Relaxed structures: SnGe11

In SnGe11, one Ge atom in 33 (site 9 of 11) was replaced by Al, As or Sb. All runs used one cell of 36 atoms, in which the atoms and the lattice relaxed.

SnGe11 (P1), relaxed in r2SCAN:
36
Lattice="-1.866 -4.0664 7.9215 -8.8746 2.0326 -0.0029 1.8658 -8.1303 -7.9203" pbc="T T T"
Ge -6.997 -6.098 -7.92
Ge -5.977 -6.098 -5.682
Ge -0.625 -6.098 -4.319
Sn 0.928 -8.131 -3.962
Ge -3.779 -8.131 -2.954
Ge -3.779 -4.065 -2.954
Ge -2.398 -6.098 -2.614
Ge -2.398 -2.033 -2.614
Ge -6.973 -6.098 -1.553
Ge -6.973 -2.033 -1.553
Ge -5.604 -8.131 -1.282
Ge -5.604 -4.066 -1.282
Ge -5.604 0 -1.283
Ge -1.382 -10.164 -0.329
Ge -1.382 -6.098 -0.33
Ge -1.382 -2.033 -0.33
Ge -8.863 -6.098 0.001
Ge -8.863 -2.033 0
Ge -4.63 -8.131 0.97
Ge -4.63 -4.066 0.969
Ge -4.63 0 0.969
Ge -3.271 -10.164 1.282
Ge -3.27 -6.098 1.282
Ge -3.27 -2.033 1.281
Ge -7.843 -6.099 2.239
Ge -7.843 -2.033 2.239
Ge -6.477 -8.131 2.614
Ge -6.477 -4.066 2.613
Ge -6.477 0 2.613
Ge -2.491 -6.099 3.602
Ge -2.491 -2.033 3.602
Sn -0.938 -8.132 3.959
Sn -0.938 -4.066 3.958
Ge -5.645 -4.066 4.967
Ge -4.264 -2.033 5.307
Ge -8.839 -2.034 6.368

SnGe11 (P1), relaxed in PBEsol:
36
Lattice="-1.867 -4.0646 7.9193 -8.8715 2.0315 -0.0011 1.8668 -8.1255 -7.9175" pbc="T T T"
Ge -6.995 -6.094 -7.916
Ge -5.973 -6.094 -5.679
Ge -0.625 -6.094 -4.316
Sn 0.931 -8.126 -3.961
Ge -3.778 -8.127 -2.951
Ge -3.778 -4.063 -2.952
Ge -2.397 -10.158 -2.609
Ge -2.397 -6.095 -2.61
Ge -2.397 -2.031 -2.611
Ge -6.971 -6.095 -1.55
Ge -6.971 -2.032 -1.551
Ge -5.603 -8.127 -1.281
Ge -5.603 -4.063 -1.282
Ge -5.603 0 -1.282
Ge -1.381 -10.158 -0.329
Ge -1.381 -6.095 -0.329
Ge -1.381 -2.032 -0.33
Ge -8.862 -6.095 0.003
Ge -8.862 -2.032 0.002
Ge -4.628 -8.127 0.971
Ge -4.628 -4.063 0.97
Ge -4.628 0 0.97
Ge -3.268 -10.159 1.281
Ge -3.268 -6.095 1.28
Ge -3.268 -2.032 1.28
Ge -7.84 -6.096 2.24
Ge -7.84 -2.032 2.239
Ge -6.474 -8.127 2.615
Ge -6.473 -4.064 2.615
Ge -6.473 0 2.614
Ge -2.492 -6.096 3.603
Ge -2.492 -2.032 3.602
Sn -0.936 -8.127 3.957
Sn -0.936 -4.064 3.957
Ge -5.645 -4.064 4.967
Ge -8.838 -2.033 6.368

SnGe11 (P1), relaxed in HSE06:
36
Lattice="-1.8691 -4.0716 7.9312 -8.8843 2.0355 -0.0016 1.869 -8.1417 -7.9305" pbc="T T T"
Ge -7.004 -6.106 -7.93
Ge -5.986 -6.106 -5.686
Ge -0.621 -6.106 -4.323
Sn 0.93 -8.142 -3.967
Sn 0.93 -4.071 -3.968
Ge -3.782 -8.142 -2.958
Ge -3.782 -4.071 -2.958
Ge -2.398 -6.107 -2.618
Ge -2.398 -2.035 -2.618
Ge -6.981 -6.107 -1.557
Ge -6.981 -2.036 -1.557
Ge -5.61 -8.142 -1.284
Ge -5.61 -4.071 -1.284
Ge -5.61 0 -1.285
Ge -1.384 -10.178 -0.33
Ge -1.384 -6.107 -0.331
Ge -1.384 -2.036 -0.331
Ge -8.873 -6.107 0.001
Ge -8.873 -2.036 0.001
Ge -4.636 -8.142 0.972
Ge -4.636 -4.071 0.972
Ge -4.636 0 0.972
Ge -3.274 -10.178 1.285
Ge -3.274 -6.107 1.284
Ge -3.274 -2.036 1.284
Ge -7.855 -6.107 2.245
Ge -7.855 -2.036 2.244
Ge -6.486 -8.142 2.618
Ge -6.486 -4.071 2.618
Ge -6.486 0 2.618
Ge -2.49 -6.107 3.608
Ge -2.49 -2.036 3.607
Sn -0.939 -4.071 3.963
Ge -5.651 -4.071 4.973
Ge -4.267 -2.036 5.313
Ge -8.85 -2.036 6.374

Al substituting for Ge (site 9 of 11) in SnGe11 (P1), 1 in 33, relaxed in r2SCAN:
36
Lattice="-1.8686 -4.0632 7.9286 -8.8892 2.0291 -0.0044 1.867 -8.1184 -7.9249" pbc="T T T"
Ge -5.99 -6.104 -5.702
Ge -0.662 -6.095 -4.317
Sn 0.934 -8.119 -3.962
Sn 0.932 -4.069 -3.97
Ge -3.789 -8.139 -2.965
Ge -3.777 -4.056 -2.963
Ge -2.396 -10.149 -2.606
Ge -2.407 -6.099 -2.592
Ge -2.393 -2.023 -2.616
Ge -6.981 -2.028 -1.554
Ge -6.983 -6.078 -1.542
Ge -5.614 -8.123 -1.28
Ge -5.6 -4.057 -1.292
Ge -5.59 -0.003 -1.292
Al -1.385 -10.152 -0.329
Ge -1.367 -6.096 -0.318
Ge -1.358 -2.024 -0.335
Ge -8.881 -10.142 -0.001
Ge -8.883 -6.101 -0.004
Ge -8.885 -2.032 -0.002
Ge -4.654 -8.136 0.989
Ge -4.636 -4.058 0.971
Ge -4.649 0.011 0.986
Ge -3.273 -10.152 1.287
Ge -3.277 -6.1 1.28
Ge -3.264 -2.022 1.262
Ge -7.861 -6.076 2.223
Ge -7.865 -2.035 2.242
Ge -6.509 -8.116 2.619
Ge -6.489 -4.066 2.619
Ge -6.499 -0.005 2.623
Ge -2.501 -6.091 3.603
Ge -2.523 -2.026 3.591
Sn -0.939 -4.053 3.975
Ge -5.641 -4.049 4.953
Ge -8.848 -2.05 6.39

Al substituting for Ge (site 9 of 11) in SnGe11 (P1), 1 in 33, relaxed in PBEsol:
36
Lattice="-1.8678 -4.0605 7.9234 -8.8839 2.0279 -0.004 1.8664 -8.1131 -7.9197" pbc="T T T"
Ge -5.985 -6.1 -5.699
Ge -0.663 -6.092 -4.312
Sn -7.948 -6.086 -3.964
Sn 0.932 -4.067 -3.968
Ge -3.787 -8.134 -2.963
Ge -3.774 -4.053 -2.962
Ge -2.395 -10.142 -2.601
Ge -2.408 -6.096 -2.586
Ge -2.392 -2.022 -2.612
Ge -6.978 -2.027 -1.553
Ge -6.979 -6.074 -1.54
Ge -5.611 -8.117 -1.28
Ge -5.596 -4.054 -1.293
Ge -5.586 -0.004 -1.292
Al -1.383 -10.145 -0.329
Ge -1.365 -6.093 -0.317
Ge -1.356 -2.023 -0.335
Ge -8.877 -10.135 -0.001
Ge -8.879 -6.097 -0.004
Ge -8.882 -2.031 -0.002
Ge -4.652 -8.131 0.989
Ge -4.632 -4.055 0.971
Ge -4.645 0.012 0.986
Ge -3.269 -10.145 1.284
Ge -3.275 -6.097 1.278
Ge -3.261 -2.02 1.258
Ge -7.857 -6.071 2.221
Ge -7.86 -2.034 2.241
Ge -6.506 -8.11 2.618
Ge -6.484 -4.063 2.618
Ge -6.494 -0.006 2.623
Ge -2.5 -6.087 3.601
Ge -2.523 -2.024 3.589
Sn -0.937 -4.049 3.973
Ge -5.638 -4.046 4.949
Ge -8.842 -2.049 6.386

Al substituting for Ge (site 9 of 11) in SnGe11 (P1), 1 in 33, relaxed in HSE06:
36
Lattice="-1.8715 -4.0696 7.9422 -8.9034 2.0319 -0.0047 1.8697 -8.1296 -7.9377" pbc="T T T"
Ge -6.003 -6.112 -5.71
Ge -0.66 -6.103 -4.323
Sn -7.968 -6.099 -3.973
Sn 0.935 -4.074 -3.976
Ge -3.794 -8.15 -2.97
Ge -3.782 -4.063 -2.969
Ge -2.398 -10.164 -2.611
Ge -2.41 -6.108 -2.596
Ge -2.396 -2.027 -2.62
Ge -6.994 -2.031 -1.559
Ge -6.995 -6.087 -1.547
Ge -5.622 -8.134 -1.283
Ge -5.609 -4.063 -1.295
Ge -5.599 -0.003 -1.295
Al -1.388 -10.167 -0.329
Ge -1.37 -6.105 -0.318
Ge -1.361 -2.027 -0.336
Ge -8.895 -10.158 0
Ge -8.897 -6.109 -0.003
Ge -8.9 -2.036 -0.002
Ge -4.664 -8.148 0.992
Ge -4.645 -4.064 0.973
Ge -4.658 0.011 0.988
Ge -3.279 -10.166 1.291
Ge -3.282 -6.109 1.283
Ge -3.269 -2.025 1.264
Ge -7.876 -6.085 2.229
Ge -7.88 -2.038 2.247
Ge -6.521 -8.128 2.625
Ge -6.5 -4.072 2.625
Ge -6.511 -0.006 2.629
Ge -2.502 -6.1 3.61
Ge -2.524 -2.03 3.597
Sn -0.939 -4.059 3.982
Ge -5.649 -4.056 4.96
Ge -8.862 -2.053 6.398

As substituting for Ge (site 9 of 11) in SnGe11 (P1), 1 in 33, relaxed in r2SCAN:
36
Lattice="-1.8577 -4.0786 7.9486 -8.8855 2.041 -0.0136 1.8595 -8.1597 -7.9496" pbc="T T T"
Ge -5.981 -6.116 -5.694
Ge -0.615 -6.116 -4.332
Sn 0.922 -8.163 -3.974
Ge -3.795 -8.142 -2.975
Ge -3.787 -4.08 -2.971
Ge -2.403 -6.115 -2.636
Ge -2.406 -2.042 -2.63
Ge -6.981 -6.121 -1.572
Ge -6.984 -2.041 -1.567
Ge -5.614 -8.158 -1.293
Ge -5.615 -4.078 -1.292
Ge -5.623 0.001 -1.293
As -1.373 -10.201 -0.344
Ge -1.393 -6.108 -0.341
Ge -1.394 -2.051 -0.339
Ge -8.85 -6.072 0.013
Ge -8.869 -2.039 -0.006
Ge -8.85 1.994 0.014
Ge -4.627 -8.144 0.956
Ge -4.637 -4.079 0.964
Ge -4.632 -0.013 0.955
Ge -3.296 -10.199 1.304
Ge -3.269 -6.111 1.283
Ge -3.274 -2.046 1.284
Ge -7.846 -2.037 2.235
Ge -7.838 -6.122 2.252
Ge -6.467 -8.162 2.617
Ge -6.48 -4.074 2.611
Ge -6.476 0.002 2.611
Ge -2.491 -6.119 3.609
Ge -2.485 -2.044 3.609
Sn -0.93 -8.15 3.976
Sn -0.934 -4.084 3.968
Ge -5.658 -4.092 4.976
Ge -4.3 -2.039 5.273
Ge -8.842 -2.033 6.373

As substituting for Ge (site 9 of 11) in SnGe11 (P1), 1 in 33, relaxed in PBEsol:
36
Lattice="-1.8602 -4.0751 7.9419 -8.8785 2.0399 -0.0088 1.8625 -8.1548 -7.9438" pbc="T T T"
Ge -5.972 -6.11 -5.685
Ge -0.611 -6.111 -4.328
Sn 0.925 -8.158 -3.973
Ge -3.791 -8.135 -2.969
Ge -3.785 -4.078 -2.965
Ge -2.4 -6.109 -2.633
Ge -2.405 -2.042 -2.623
Ge -6.975 -6.118 -1.568
Ge -6.979 -2.04 -1.562
Ge -5.609 -8.152 -1.291
Ge -5.612 -4.075 -1.288
Ge -5.621 0.002 -1.289
As -1.371 -10.194 -0.343
Ge -1.392 -6.103 -0.342
Ge -1.394 -2.051 -0.337
Ge -8.847 -6.07 0.015
Ge -8.863 -2.037 -0.002
Ge -8.846 1.995 0.016
Ge -4.621 -8.137 0.956
Ge -4.633 -4.077 0.965
Ge -4.626 -0.012 0.955
Ge -3.291 -10.191 1.3
Ge -3.265 -6.105 1.282
Ge -3.272 -2.045 1.285
Ge -7.838 -2.035 2.236
Ge -7.83 -6.119 2.255
Ge -6.459 -8.156 2.618
Ge -6.474 -4.07 2.612
Ge -6.468 0.003 2.612
Ge -2.493 -6.114 3.609
Ge -2.484 -2.043 3.61
Sn -0.929 -8.143 3.971
Sn -0.932 -4.082 3.962
Ge -5.659 -4.09 4.977
Ge -4.298 -2.037 5.277
Ge -8.84 -2.029 6.37

As substituting for Ge (site 9 of 11) in SnGe11 (P1), 1 in 33, relaxed in HSE06:
36
Lattice="-1.8594 -4.0839 7.959 -8.8968 2.0435 -0.0143 1.8608 -8.1716 -7.9606" pbc="T T T"
Ge -5.992 -6.125 -5.702
Ge -0.611 -6.125 -4.338
Sn 0.923 -8.175 -3.979
Ge -3.799 -8.154 -2.981
Ge -3.792 -4.086 -2.976
Ge -2.405 -6.124 -2.641
Ge -2.408 -2.045 -2.635
Ge -6.992 -6.13 -1.577
Ge -6.995 -2.044 -1.572
Ge -5.621 -8.169 -1.297
Ge -5.623 -4.084 -1.295
Ge -5.631 0.001 -1.296
As -1.376 -10.215 -0.346
Ge -1.395 -6.117 -0.343
Ge -1.397 -2.054 -0.34
Ge -8.865 -6.083 0.012
Ge -8.882 -2.042 -0.007
Ge -8.865 1.999 0.013
Ge -4.633 -8.156 0.956
Ge -4.644 -4.085 0.966
Ge -4.638 -0.013 0.956
Ge -3.297 -10.214 1.303
Ge -3.273 -6.119 1.285
Ge -3.278 -2.049 1.287
Ge -7.858 -2.04 2.238
Ge -7.85 -6.131 2.255
Ge -6.476 -8.174 2.62
Ge -6.491 -4.08 2.614
Ge -6.485 0.001 2.615
Ge -2.489 -6.127 3.614
Ge -2.483 -2.046 3.616
Sn -0.931 -8.161 3.981
Sn -0.934 -4.089 3.973
Ge -5.664 -4.098 4.981
Ge -4.303 -2.042 5.283
Ge -8.855 -2.035 6.379

Sb substituting for Ge (site 9 of 11) in SnGe11 (P1), 1 in 33, relaxed in r2SCAN:
36
Lattice="-1.8823 -4.0895 7.9765 -8.929 2.048 0.0044 1.882 -8.1996 -7.9871" pbc="T T T"
Ge -1.535 -6.151 -6.587
Ge -5.994 -6.154 -5.692
Ge -0.624 -6.143 -4.311
Sn 0.928 -8.197 -4.002
Ge -3.822 -8.169 -2.99
Ge -3.794 -4.093 -2.978
Ge -2.418 -6.141 -2.624
Ge -2.402 -2.057 -2.647
Ge -6.979 -6.131 -1.587
Ge -7.014 -2.052 -1.563
Ge -5.638 -8.196 -1.291
Ge -5.62 -4.084 -1.299
Ge -5.629 -0.012 -1.297
Ge -1.399 -2.084 -0.35
Sb -1.382 -10.241 -0.345
Ge -1.405 -6.11 -0.332
Ge -8.822 -6.003 0.026
Ge -8.908 -2.049 0.007
Ge -8.823 1.906 0.032
Ge -4.684 -8.16 0.98
Ge -4.662 -4.095 0.972
Ge -4.688 -0.03 0.982
Ge -3.292 -6.135 1.295
Ge -3.288 -2.054 1.274
Ge -7.882 -6.131 2.291
Ge -7.902 -2.053 2.262
Ge -6.523 -8.183 2.637
Ge -6.516 -4.088 2.626
Ge -6.533 -0.011 2.641
Ge -2.511 -6.142 3.623
Ge -2.489 -2.051 3.593
Sn -0.952 -8.179 3.985
Sn -0.951 -4.105 3.979
Ge -5.696 -4.126 4.986
Ge -4.362 -2.047 5.192
Ge -8.866 -2.054 6.395

Sb substituting for Ge (site 9 of 11) in SnGe11 (P1), 1 in 33, relaxed in PBEsol:
36
Lattice="-1.882 -4.0858 7.9697 -8.9201 2.0465 0.0064 1.8821 -8.1923 -7.9803" pbc="T T T"
Ge -1.531 -6.145 -6.583
Ge -5.985 -6.147 -5.684
Ge -0.621 -6.136 -4.306
Sn 0.929 -8.19 -3.999
Ge -3.818 -8.16 -2.985
Ge -3.791 -4.09 -2.974
Ge -2.416 -6.135 -2.621
Ge -2.4 -2.055 -2.642
Ge -6.972 -6.127 -1.585
Ge -7.008 -2.05 -1.56
Ge -5.633 -8.188 -1.29
Ge -5.616 -4.081 -1.297
Ge -5.626 -0.011 -1.295
Sb -1.38 -10.232 -0.344
Ge -1.405 -6.104 -0.332
Ge -1.4 -2.083 -0.35
Ge -8.815 -5.997 0.028
Ge -8.901 -2.047 0.009
Ge -8.816 1.904 0.034
Ge -4.677 -8.151 0.978
Ge -4.657 -4.091 0.972
Ge -4.682 -0.031 0.98
Ge -3.287 -6.128 1.293
Ge -3.285 -2.052 1.273
Ge -7.872 -6.126 2.292
Ge -7.892 -2.051 2.262
Ge -6.513 -8.175 2.637
Ge -6.508 -4.084 2.626
Ge -6.525 -0.01 2.64
Ge -2.511 -6.137 3.621
Ge -2.487 -2.05 3.592
Sn -0.949 -8.17 3.981
Sn -0.949 -4.102 3.974
Ge -5.693 -4.124 4.985
Ge -4.36 -2.045 5.19
Ge -8.86 -2.05 6.39

Sb substituting for Ge (site 9 of 11) in SnGe11 (P1), 1 in 33, relaxed in HSE06:
36
Lattice="-1.8847 -4.0937 7.9855 -8.9398 2.0509 0.005 1.8848 -8.2112 -7.9977" pbc="T T T"
Ge -1.532 -6.159 -6.599
Ge -6.004 -6.162 -5.698
Ge -0.619 -6.151 -4.318
Sn 0.93 -8.208 -4.008
Ge -3.824 -8.18 -2.994
Ge -3.798 -4.099 -2.983
Ge -2.404 -2.059 -2.651
Ge -2.419 -6.149 -2.63
Ge -6.99 -6.14 -1.591
Ge -7.023 -2.055 -1.567
Ge -5.644 -8.206 -1.295
Ge -5.628 -4.09 -1.301
Ge -5.638 -0.011 -1.299
Ge -1.403 -2.086 -0.35
Sb -1.384 -10.254 -0.346
Ge -1.408 -6.118 -0.334
Ge -8.837 -6.014 0.025
Ge -8.92 -2.051 0.007
Ge -8.838 1.913 0.031
Ge -4.689 -8.17 0.98
Ge -4.669 -4.1 0.974
Ge -4.693 -0.029 0.983
Ge -3.295 -6.142 1.297
Ge -3.292 -2.056 1.278
Ge -7.894 -6.139 2.294
Ge -7.913 -2.055 2.266
Ge -6.532 -8.193 2.64
Ge -6.526 -4.093 2.63
Ge -6.542 -0.01 2.644
Ge -2.51 -6.149 3.628
Ge -2.487 -2.053 3.6
Sn -0.952 -8.189 3.988
Sn -0.951 -4.109 3.983
Ge -5.702 -4.13 4.992
Ge -4.363 -2.049 5.203
Ge -8.879 -2.054 6.4
